Relaxed structures: InN

One point defect at a time was put into InN: N vacancy; In vacancy; B interstitial. The perfect cell has 32 atoms. Its lattice was held, and the atoms relaxed.

A neutral B interstitial in InN (Fm-3m), 32-atom cell, relaxed in PBE (VASP):
{"group": "R3m", "cell": {"a": 13.317, "c": 8.155}, "sites": [["B", "3a", 0, 0, 0.679], ["In", "3a", 0, 0, 0.2462], ["In", "9b", 0.0885, 0.177, 0.9254], ["In", "9b", 0.1667, 0.3335, 0.5804], ["In", "9b", 0.1781, 0.0891, 0.5671], ["In", "18c", 0.0829, 0.4159, 0.9128], ["N", "3a", 0, 0, 0.839], ["N", "9b", 0.0865, 0.1729, 0.4045], ["N", "9b", 0.167, 0.334, 0.0812], ["N", "9b", 0.1714, 0.0857, 0.0877], ["N", "18c", 0.0008, 0.2496, 0.7492]]}
